Relaxed structures: K3B6O10Cl

One point defect at a time was put into K3B6O10Cl: B vacancy (3-fold site); O vacancy (site 1 of 3). The perfect cell has 60 atoms. Its lattice was held, and the atoms relaxed.

K3B6O10Cl (R3m), relaxed in HSE06:
{"group": "R3m", "cell": {"a": 10.078, "c": 8.961}, "sites": [["B", "9b", 0.0874, 0.1748, 0.3301], ["B", "9b", 0.1836, 0.3672, 0.1129], ["Cl", "3a", 0, 0, 0.7928], ["K", "9b", 0.1799, 0.3599, 0.6644], ["O", "3a", 0, 0, 0.3353], ["O", "9b", 0.1091, 0.5546, 0.8425], ["O", "18c", 0.0008, 0.2336, 0.4087]]}

K3B6O10Cl (R3m), relaxed in PBEsol:
{"group": "R3m", "cell": {"a": 10.058, "c": 8.923}, "sites": [["B", "9b", 0.0319, 0.5159, 0.221], ["B", "9b", 0.1747, 0.0874, 0.6694], ["Cl", "3a", 0, 0, 0.2063], ["K", "9b", 0.0267, 0.5133, 0.6695], ["O", "3a", 0, 0, 0.6602], ["O", "9b", 0.2205, 0.1103, 0.8257], ["O", "18c", 0.0989, 0.431, 0.2578]]}

K3B6O10Cl (R3m), relaxed in r2SCAN+D4:
{"group": "R3m", "cell": {"a": 10.043, "c": 8.833}, "sites": [["B", "9b", 0.0873, 0.1746, 0.3307], ["B", "9b", 0.1823, 0.3646, 0.1118], ["Cl", "3a", 0, 0, 0.7902], ["K", "9b", 0.1793, 0.3585, 0.6663], ["O", "3a", 0, 0, 0.3407], ["O", "9b", 0.1098, 0.2197, 0.1729], ["O", "18c", 0.0009, 0.2354, 0.4089]]}

A neutral B vacancy (3-fold site) in K3B6O10Cl (R3m), 60-atom cell, spin-polarized, relaxed in HSE06:
59
Lattice="0 0 8.9614 10.0784 0 0 -5.0392 8.7282 0" pbc="T T T"
B 3.714 3.674 0.012
B 5.011 1.395 0.069
B 6.337 3.691 0.069
O 3.381 3.867 1.395
O 5.048 0.96 1.454
O 6.732 3.876 1.454
Cl 10.047 0.018 1.757
B -2.239 4.485 1.983
B 2.31 4.485 1.958
B 0.035 8.425 1.983
O -1.136 3.747 2.288
O 1.218 3.738 2.278
O -2.298 5.805 2.31
O 2.411 5.805 2.278
O -1.137 7.816 2.31
O 1.226 7.838 2.288
O 0.09 5.767 2.888
K 2.623 1.423 2.994
K 7.32 1.593 3.033
B 0.053 4.237 2.978
K 5.118 5.745 2.994
B -1.219 6.522 2.961
B 1.397 6.564 2.978
O 0.054 3.82 4.364
O -1.322 6.582 4.393
O 1.758 6.772 4.364
B -0.002 2.582 4.949
Cl 4.981 2.943 4.854
B 2.802 7.439 4.949
O 7.679 0.014 5.316
O 1.165 1.94 5.266
O 8.867 2.071 5.316
O 3.941 6.749 5.266
O -3.76 7.155 5.347
O -3.037 8.408 5.347
K 2.361 4.456 5.949
B 1.207 0.709 6.044
B 8.666 0.815 6.038
K -2.323 4.652 6.011
B 5.029 7.329 6.044
K -0.151 8.414 6.011
O 9.954 0.072 6.097
O 1.698 0.972 7.38
O 8.298 1.028 7.402
O 5.046 6.771 7.38
Cl 0.036 5.798 7.851
B 2.757 1.608 7.962
B 7.232 1.643 7.974
B 5.025 5.537 7.962
O 6.158 0.888 8.307
O 2.679 2.929 8.26
O 7.35 2.951 8.307
O 3.842 4.943 8.26
O 3.83 0.872 8.356
O 6.199 4.975 8.356
K -0.022 2.697 8.933
K 2.692 7.399 8.933
O 5.025 2.917 8.951
K -2.7 7.378 8.956

A neutral B vacancy (3-fold site) in K3B6O10Cl (R3m), 60-atom cell, spin-polarized, relaxed in PBEsol:
59
Lattice="0 0 8.9235 10.0577 0 0 -5.0289 8.7103 0" pbc="T T T"
K -2.696 7.363 0.014
B 5.004 1.392 0.068
B 6.326 3.681 0.068
O 3.385 3.853 1.388
O 5.034 0.994 1.467
O 6.685 3.854 1.467
Cl 10.021 0.021 1.766
B 2.304 4.477 1.942
B -2.26 4.476 1.99
B 0.022 8.43 1.99
O -1.153 3.73 2.296
O 1.205 3.723 2.257
O -2.328 5.805 2.299
O 2.407 5.805 2.257
O -1.163 7.824 2.299
O 1.222 7.844 2.296
O 0.078 5.762 2.859
K 2.621 1.435 2.973
K 7.288 1.599 3.037
B 0.043 4.234 2.971
K 5.097 5.723 2.973
B -1.251 6.529 2.974
B 1.384 6.557 2.971
O 0.068 3.84 4.363
O -1.308 6.562 4.387
O 1.738 6.732 4.363
B 0.007 2.589 4.932
Cl 4.972 2.936 4.854
B 2.79 7.41 4.932
O 1.186 1.947 5.239
O 3.936 6.71 5.239
O 7.651 0.012 5.29
O 8.844 2.078 5.29
O -3.737 7.121 5.295
O -3.007 8.386 5.295
K 2.362 4.443 5.92
O 9.94 0.068 6.025
B 1.213 0.704 6.004
B 8.652 0.811 6.006
K -2.283 4.663 5.981
B 5.026 7.308 6.004
K -0.151 8.356 5.981
O 1.682 0.94 7.353
O 8.312 1.008 7.383
O 5.056 6.783 7.353
Cl 0.053 5.776 7.808
B 2.746 1.591 7.925
B 7.236 1.629 7.95
B 5.024 5.537 7.925
O 2.66 2.923 8.209
O 3.828 4.945 8.209
O 3.824 0.85 8.32
O 6.158 0.865 8.28
O 7.359 2.945 8.28
O 6.205 4.974 8.32
K -0.022 2.685 8.908
O 5.016 2.911 8.876
B 3.705 3.667 8.919
K 2.693 7.386 8.908

A neutral B vacancy (3-fold site) in K3B6O10Cl (R3m), 60-atom cell, spin-polarized, relaxed in r2SCAN:
59
Lattice="0 0 8.8772 10.0676 0 0 -5.0338 8.7188 0" pbc="T T T"
B 3.711 3.67 0.009
B 5.009 1.393 0.063
B 6.332 3.684 0.063
O 3.395 3.853 1.402
O 5.039 0.986 1.457
O 6.699 3.862 1.457
Cl 10.02 0.027 1.78
B 2.312 4.477 1.943
B -2.257 4.479 1.974
B 0.026 8.434 1.974
O -1.149 3.739 2.274
O 1.212 3.731 2.252
O -2.319 5.806 2.286
O 2.409 5.804 2.252
O -1.154 7.824 2.286
O 1.221 7.845 2.274
O 0.078 5.767 2.841
B -1.239 6.528 2.939
K 2.628 1.436 2.951
K 7.319 1.587 2.996
B 0.045 4.238 2.951
K 5.104 5.725 2.951
B 1.386 6.561 2.951
O 0.056 3.844 4.344
O 1.733 6.748 4.344
O -1.308 6.568 4.368
Cl 4.984 2.935 4.847
B 0.003 2.593 4.906
B 2.79 7.42 4.906
O 1.177 1.949 5.208
O 3.935 6.725 5.208
O 7.664 0.011 5.262
O 8.856 2.076 5.262
O -3.742 7.12 5.275
O -3.003 8.4 5.275
K 2.352 4.454 5.891
K -2.319 4.638 5.944
K -0.142 8.408 5.944
O 9.952 0.067 5.994
B 1.215 0.704 5.971
B 8.664 0.81 5.975
B 5.032 7.315 5.971
O 1.679 0.956 7.321
O 8.319 1.01 7.349
O 5.046 6.786 7.321
Cl 0.038 5.791 7.808
B 2.745 1.598 7.888
B 7.245 1.63 7.906
B 5.023 5.542 7.888
O 6.163 0.874 8.23
O 2.666 2.924 8.182
O 7.359 2.944 8.23
O 3.834 4.948 8.182
O 3.827 0.861 8.27
O 6.201 4.974 8.27
K -0.019 2.692 8.85
O 5.021 2.914 8.835
K 2.693 7.39 8.85
K -2.693 7.367 8.856

A neutral B vacancy (3-fold site) in K3B6O10Cl (R3m), 60-atom cell, spin-polarized, relaxed in r2SCAN+D4:
59
Lattice="0 0 8.8335 10.0426 0 0 -5.0213 8.6971 0" pbc="T T T"
B 3.703 3.66 0.011
B 4.997 1.39 0.059
B 6.316 3.675 0.059
O 3.398 3.836 1.406
O 5.024 0.994 1.455
O 6.673 3.85 1.455
Cl 9.984 0.034 1.786
B 2.312 4.463 1.937
B -2.258 4.467 1.967
B 0.024 8.419 1.967
O 1.21 3.718 2.239
O 2.407 5.79 2.239
O -1.15 3.727 2.262
O -2.321 5.793 2.279
O -1.156 7.811 2.279
O 1.218 7.829 2.262
O 0.075 5.754 2.817
K 2.624 1.435 2.934
B 0.044 4.23 2.935
K 5.09 5.707 2.934
B -1.24 6.514 2.929
B 1.38 6.544 2.935
K 7.302 1.582 2.979
O 0.057 3.845 4.328
O 1.72 6.725 4.328
O -1.301 6.549 4.358
Cl 4.98 2.923 4.834
B 0.005 2.591 4.881
B 2.78 7.397 4.881
O 7.641 0.01 5.235
O 1.18 1.947 5.177
O 8.833 2.075 5.235
O 3.926 6.702 5.177
O -3.724 7.095 5.247
O -2.985 8.375 5.247
O 9.93 0.065 5.946
B 1.215 0.701 5.936
B 8.645 0.807 5.942
K 2.347 4.443 5.859
K -2.315 4.622 5.911
B 5.022 7.295 5.936
K -0.139 8.391 5.911
O 1.665 0.951 7.29
O 8.311 1 7.319
O 5.03 6.78 7.29
Cl 0.038 5.776 7.767
B 2.733 1.592 7.851
B 7.234 1.622 7.869
B 5.009 5.534 7.851
O 2.653 2.918 8.146
O 3.821 4.941 8.146
O 3.816 0.855 8.225
O 6.151 0.866 8.188
O 7.347 2.937 8.188
O 6.189 4.965 8.225
K -0.02 2.687 8.804
O 5.009 2.906 8.778
K -2.688 7.35 8.813
K 2.684 7.371 8.804

A neutral O vacancy (site 1 of 3) in K3B6O10Cl (R3m), 60-atom cell, relaxed in HSE06:
{"group": "P3m1", "cell": {"a": 10.078, "c": 8.961}, "sites": [["B", "3d", 0.0343, 0.5172, 0.7803], ["B", "3d", 0.1487, 0.2975, 0.4447], ["B", "3d", 0.1701, 0.085, 0.3265], ["B", "3d", 0.2457, 0.4913, 0.6624], ["B", "3d", 0.3649, 0.1824, 0.1135], ["B", "3d", 0.5791, 0.1581, 0.9993], ["Cl", "1a", 0, 0, 0.7901], ["Cl", "1b", "1/3", "2/3", 0.1256], ["Cl", "1c", "2/3", "1/3", 0.4642], ["K", "3d", 0.026, 0.513, 0.3329], ["K", "3d", 0.1534, 0.3068, 0.9981], ["K", "3d", 0.3574, 0.1787, 0.6641], ["O", "1b", "1/3", "2/3", 0.666], ["O", "1c", "2/3", "1/3", 0.0039], ["O", "3d", 0.219, 0.1095, 0.1728], ["O", "3d", 0.2201, 0.4403, 0.5084], ["O", "3d", 0.5539, 0.1077, 0.8453], ["O", "6e", 0.1006, 0.4332, 0.7415], ["O", "6e", 0.2304, 0.0011, 0.4064], ["O", "6e", 0.4333, 0.0995, 0.078]]}

A neutral O vacancy (site 1 of 3) in K3B6O10Cl (R3m), 60-atom cell, relaxed in PBEsol:
{"group": "P3m1", "cell": {"a": 10.058, "c": 8.923}, "sites": [["B", "3d", 0.0324, 0.5162, 0.2193], ["B", "3d", 0.1496, 0.2991, 0.5553], ["B", "3d", 0.1684, 0.0842, 0.673], ["B", "3d", 0.2457, 0.4914, 0.3365], ["B", "3d", 0.3626, 0.1813, 0.886], ["B", "3d", 0.5791, 0.1581, 0.999], ["Cl", "1a", 0, 0, 0.2151], ["Cl", "1b", "1/3", "2/3", 0.8787], ["Cl", "1c", "2/3", "1/3", 0.539], ["K", "3d", 0.0276, 0.5138, 0.6685], ["K", "3d", 0.1526, 0.3051, 0.0041], ["K", "3d", 0.3589, 0.1795, 0.3377], ["O", "1b", "1/3", "2/3", 0.3295], ["O", "1c", "2/3", "1/3", 0.9906], ["O", "3d", 0.2147, 0.1074, 0.8285], ["O", "3d", 0.2218, 0.4435, 0.4925], ["O", "3d", 0.5556, 0.1112, 0.155], ["O", "6e", 0.099, 0.4311, 0.2578], ["O", "6e", 0.2318, 0.0016, 0.5932], ["O", "6e", 0.4315, 0.0975, 0.9208]]}

A neutral O vacancy (site 1 of 3) in K3B6O10Cl (R3m), 60-atom cell, relaxed in r2SCAN:
{"group": "P3m1", "cell": {"a": 10.068, "c": 8.877}, "sites": [["B", "3d", 0.0325, 0.5163, 0.2198], ["B", "3d", 0.1496, 0.2991, 0.5554], ["B", "3d", 0.1691, 0.0845, 0.6728], ["B", "3d", 0.2457, 0.4914, 0.3367], ["B", "3d", 0.363, 0.1815, 0.8865], ["B", "3d", 0.5791, 0.1582, 0.9996], ["Cl", "1a", 0, 0, 0.2145], ["Cl", "1b", "1/3", "2/3", 0.8787], ["Cl", "1c", "2/3", "1/3", 0.5401], ["K", "3d", 0.0262, 0.5131, 0.6672], ["K", "3d", 0.1532, 0.3065, 0.0025], ["K", "3d", 0.3579, 0.1789, 0.3354], ["O", "1b", "1/3", "2/3", 0.33], ["O", "1c", "2/3", "1/3", 0.9917], ["O", "3d", 0.2158, 0.1079, 0.8289], ["O", "3d", 0.2216, 0.4433, 0.4932], ["O", "3d", 0.5555, 0.111, 0.1563], ["O", "6e", 0.0994, 0.432, 0.2578], ["O", "6e", 0.2314, 0.0011, 0.5929], ["O", "6e", 0.432, 0.0983, 0.9213]]}

A neutral O vacancy (site 1 of 3) in K3B6O10Cl (R3m), 60-atom cell, relaxed in r2SCAN+D4:
{"group": "P3m1", "cell": {"a": 10.043, "c": 8.833}, "sites": [["B", "3d", 0.0318, 0.5159, 0.7801], ["B", "3d", 0.1499, 0.2998, 0.4443], ["B", "3d", 0.1683, 0.0842, 0.3273], ["B", "3d", 0.2457, 0.4915, 0.6636], ["B", "3d", 0.362, 0.181, 0.1134], ["B", "3d", 0.5791, 0.1583, 0.0009], ["Cl", "1a", 0, 0, 0.7843], ["Cl", "1b", "1/3", "2/3", 0.12], ["Cl", "1c", "2/3", "1/3", 0.4583], ["K", "3d", 0.0261, 0.5131, 0.3332], ["K", "3d", 0.1533, 0.3065, 0.9979], ["K", "3d", 0.3581, 0.179, 0.6648], ["O", "1b", "1/3", "2/3", 0.6716], ["O", "1c", "2/3", "1/3", 0.0102], ["O", "3d", 0.2141, 0.1071, 0.1702], ["O", "3d", 0.2223, 0.4446, 0.506], ["O", "3d", 0.5561, 0.1123, 0.8432], ["O", "6e", 0.0989, 0.4314, 0.7423], ["O", "6e", 0.2317, 0.0012, 0.4071], ["O", "6e", 0.4314, 0.0977, 0.079]]}
